Relaxed structures: Zr2CSn

The amount of Ge in Zr2CSn was varied, by putting it in place of one Sn atom in cells of 32 and 16 atoms. In each cell the atoms and the lattice relaxed.

Ge substituting for Sn in Zr2CSn (P63/mmc), 12.5% Ge, relaxed in r2SCAN (VASP):
{"group": "P-6m2", "cell": {"a": 6.742, "c": 14.567}, "sites": [["C", "2h", "1/3", "2/3", 0.2529], ["C", "6n", 0.3326, 0.1663, 0.2517], ["Ge", "1b", 0, 0, 0.5], ["Sn", "1e", "2/3", "1/3", 0], ["Sn", "3j", 0.167, 0.3339, 0], ["Sn", "3k", 0.5013, 0.0027, 0.5], ["Zr", "2g", 0, 0, 0.166], ["Zr", "2i", "2/3", "1/3", 0.3359], ["Zr", "6n", 0.0009, 0.5004, 0.1664], ["Zr", "6n", 0.1653, 0.3306, 0.3382]]}

Ge substituting for Sn in Zr2CSn (P63/mmc), 12.5% Ge, relaxed in PBE (Quantum ESPRESSO):
{"group": "P-6m2", "cell": {"a": 6.735, "c": 14.636}, "sites": [["C", "2h", "1/3", "2/3", 0.2529], ["C", "6n", 0.3326, 0.1663, 0.2516], ["Ge", "1b", 0, 0, 0.5], ["Sn", "1e", "2/3", "1/3", 0], ["Sn", "3j", 0.167, 0.3339, 0], ["Sn", "3k", 0.5012, 0.0023, 0.5], ["Zr", "2g", 0, 0, 0.1664], ["Zr", "2i", "2/3", "1/3", 0.3357], ["Zr", "6n", 0.0008, 0.5004, 0.1668], ["Zr", "6n", 0.1653, 0.3307, 0.3378]]}

Ge substituting for Sn in Zr2CSn (P63/mmc), 25% Ge, relaxed in r2SCAN (VASP):
16
Lattice="3.366 0 0 -1.683 2.915 0 0 0 28.8885" pbc="T T T"
C 0 0 0.059
Zr 0 1.943 1.31
Sn 1.683 0.972 3.735
Zr 0 1.943 6.159
C 0 0 7.414
Zr 1.683 0.972 8.669
Ge 0 1.943 10.833
Zr 1.683 0.972 12.997
C 0 0 14.252
Zr 0 1.943 15.508
Sn 1.683 0.972 17.932
Zr 0 1.943 20.357
C 0 0 21.607
Zr 1.683 0.972 22.854
Sn 0 1.943 25.277
Zr 1.683 0.972 27.7

Ge substituting for Sn in Zr2CSn (P63/mmc), 25% Ge, relaxed in PBE (Quantum ESPRESSO):
16
Lattice="3.3622 0 0 -1.6811 2.9117 0 0 0 29.0349" pbc="T T T"
C 0 0 0.058
Zr 0 1.941 1.31
Sn 1.681 0.971 3.751
Zr 0 1.941 6.193
C 0 0 7.446
Zr 1.681 0.971 8.704
Ge 0 1.941 10.888
Zr 1.681 0.971 13.072
C 0 0 14.33
Zr 0 1.941 15.584
Sn 1.681 0.971 18.025
Zr 0 1.941 20.467
C 0 0 21.718
Zr 1.681 0.971 22.967
Sn 0 1.941 25.406
Zr 1.681 0.971 27.844
